Orthorhombic HfTiN from first principles

This crystal was built from Ti2N (P42/mnm) by making a 1 + 1 superlattice of Ti and Hf (001) planes.

How was it computed?
PBE: plane-wave DFT (Quantum ESPRESSO), gave the structure
SevenNet-l3i5: machine-learned potential, relaxed for itself
LAK: meta-GGA DFT (VASP), at the PBE geometry

Computing times, on virtual CPUs of a shared server
Method | k-points | One run
PBE (Quantum ESPRESSO) | 12×7×7 | 2 min on 6 CPUs
LAK (VASP) | 12×7×7 | not given
SevenNet-l3i5 | n/a | under 1 s on 1 CPU
One run is the wall time to compute the 6-atom cell from scratch, at fixed geometry with those k-points, plus any analysis of its bands, orbitals and charges, which differs between methods.

The density of states is a broadened average over interpolated bands, and can be 20% or more from the value at the Fermi level itself.

Where are the atoms?
The crystal is orthorhombic (Cmmm). Its primitive cell in POSCAR format:
HfTiN
1.0
0 0 3.1539
5.1584 -0.1897 0
-0.1897 5.1584 0
N Hf Ti
2 2 2
Direct
0.5 0.5 0.5
0 0 0
0.5 0.2086 0.7914
0.5 0.7914 0.2086
0 0.3012 0.3012
0 0.6988 0.6988

What does the calculation predict?
Property | Method and value
Formation energy (eV/atom) | PBE gives −1.278, SevenNet-l3i5 gives −1.303
Volume per atom (Å³) | PBE gives 13.97, SevenNet-l3i5 gives 14.02
Density of states within 0.4 eV of E_F (states/eV per atom) | PBE gives 0.49, LAK gives 0.43

It has no band gap in PBE, and the states at the Fermi level are mainly Ti d and Hf d.

What is known of its stability?
At 0 K, SevenNet-l3i5 finds it unstable against strain.